LaYTe6 (Amm2)

The starting structure is that of LaTe3 (Cmcm), with half of the La replaced by Y in one ordered arrangement.

Structure relaxed by PBE+D3(BJ) in the program VASP.

Computing times, on virtual CPUs of a shared server
Method | k-points | One run
PBE+D3(BJ) (VASP) | 9×9×9 | 3.2 min on 4 CPUs
One run is the wall time to compute the 8-atom cell from scratch, at fixed geometry with those k-points, plus any analysis of its bands, orbitals and charges, which differs between methods.

The density of states is a broadened average over interpolated bands, and can be 20% or more from the value at the Fermi level itself.

The crystal is orthorhombic (Amm2). Its primitive cell in extended XYZ format, in Å:
8
Lattice="0 -4.3274 0 4.3293 0 0 0 2.1637 12.8358" pbc="T T T"
Y 2.165 -2.164 8.528
Te 2.165 0 1.745
Te 0 -2.164 11.006
Te 2.165 0 11
Te 0 -2.164 1.748
Te 2.165 -2.164 5.339
Te 0 0 7.642
La 0 0 4.335

Property | PBE+D3(BJ)
Formation energy (eV/atom) | −1.031
Volume per atom (Å³) | 30.06
Density of states at E_F (states/eV per atom) | 0.25

It has no band gap in PBE+D3(BJ), and the states at the Fermi level are mainly Te p.